Orthorhombic Pb3CdSn2Se6 from first principles

This crystal was built from Pb3CdSn2Te6 (Amm2; itself made from PbTe by substitution) by replacing Te by Se.

Our DFT code relaxed the cell in r2SCAN, with our DFT code's soft PAW datasets, plane waves to 500 eV, Gaussian smearing of 0.1 eV. A copy was also relaxed with PBEsol (our DFT code), the machine-learned potential MACE-MPA-0 and the hybrid HSE06 (our DFT code).

Computing times, on virtual CPUs of a shared AMD EPYC server
Method | k-points | One run
r2SCAN (our DFT code) | 5×5×5 | 2.7 min on 1 CPU
PBEsol (our DFT code) | 5×5×5 | 98 s on 1 CPU
rSCAN (VASP) | 5×5×5 | not given
HSE06 (our DFT code) | 5×5×5 | 2.3 min on 8 CPUs
MACE-MPA-0 | n/a | under 1 s on 1 CPU
One run is the wall time to compute the 12-atom cell from scratch, at fixed geometry with those k-points, plus any analysis of its bands, orbitals and charges, which differs between methods.

The density of states is a broadened average over interpolated bands, and can be 20% or more from the value at the Fermi level itself.

Property | r2SCAN | PBEsol | MACE-MPA-0 | HSE06
Formation energy (eV/atom) | −0.572 | −0.482 | −0.505 | −0.523
Volume per atom (Å³) | 27.94 | 26.86 | 28.51 | 27.89
Density of states within 0.4 eV of E_F (states/eV per atom) | 0.03 | 0.08 | n/a | n/a
Highest phonon at Γ (cm⁻¹) | 156 | 148 | 143 | n/a

It has no band gap in r2SCAN.

At 0 K, r2SCAN finds it unstable, with imaginary vibration at the zone centre (down to 70i cm⁻¹).

The crystal is orthorhombic (Amm2). Its primitive cell in POSCAR format:
Pb3CdSn2Se6
1.0
6.0763 0 0
0 3.0433 9.0647
0 -3.0433 9.0647
Cd Sn Se Pb
1 2 6 3
Direct
0.5 0.3336 0.3336
0.5 0.9907 0.9907
0 0.8339 0.8339
0 0.9973 0.9973
0 0.6692 0.6692
0 0.3339 0.3339
0.5 0.4875 0.4875
0.5 0.1833 0.1833
0.5 0.8365 0.8365
0.5 0.6673 0.6673
0 0.169 0.169
0 0.4976 0.4976